Sb8SeS11 (Pm)

This crystal was built from Sb2Se3 (Pnma) by replacing 91.7% of the Se by S in an ordered pattern.

We optimised the atoms and lattice with plane-wave PBE+D3(BJ) in VASP, keeping the symmetry. We then ran the hybrid HSE06@PBE (GPAW) and r2SCAN+D3(BJ) (VASP) on the result.

Computing times, on virtual CPUs of a shared server
Method | k-points | One run
PBE+D3(BJ) (VASP) | 2×6×2 | not given
r2SCAN+D3(BJ) (VASP) | 2×6×2 | not given
HSE06@PBE (GPAW) | 1×3×1 | 2.2 min on 4 CPUs
One run is the wall time to compute the 20-atom cell from scratch, at fixed geometry with those k-points, plus any analysis of its bands, orbitals and charges, which differs between methods.

The formation energy's elemental references include the S8 molecule. In PBE+D3(BJ), the conduction edge lies off the points of symmetry and was only roughly located, which at times puts the electron mass 10% or more off. In PBE+D3(BJ), the valence edge lies off the points of symmetry and was only roughly located, which at times puts the hole mass 10% or more off.

The crystal is monoclinic (Pm). Its primitive cell in extended XYZ format, in Å:
20
Lattice="11.2295 0 0.0194 0 3.8515 0 0.0188 0 10.9419" pbc="T T T"
S 10.677 2.889 1.425
S 0.585 0.963 9.569
S 6.163 0.963 6.904
S 5.072 2.889 4.11
S 2.381 0.963 2.118
S 8.891 2.889 8.86
S 3.236 2.889 7.589
S 6.963 2.889 0.609
S 4.204 0.963 10.299
S 9.855 0.963 6.152
S 1.421 2.889 4.846
Se 8.09 0.963 3.296
Sb 1.73 2.889 0.378
Sb 9.528 0.963 10.598
Sb 3.893 0.963 5.85
Sb 7.353 2.889 5.144
Sb 0.274 0.963 3.583
Sb 11.012 2.889 7.404
Sb 5.362 2.889 9.025
Sb 5.793 0.963 1.85

Property | PBE+D3(BJ) | HSE06@PBE | r2SCAN+D3(BJ)
Band gap (eV) | 1.11 | 1.62 | 1.29
Formation energy (eV/atom) | −0.373 | n/a | n/a
Volume per atom (Å³) | 23.66 | n/a | n/a
Harmonic-mean electron mass (m_e) | 0.484 | n/a | 0.465
Harmonic-mean hole mass (m_e) | 1.02 | n/a | 0.85

In PBE+D3(BJ) the gap is nearly direct.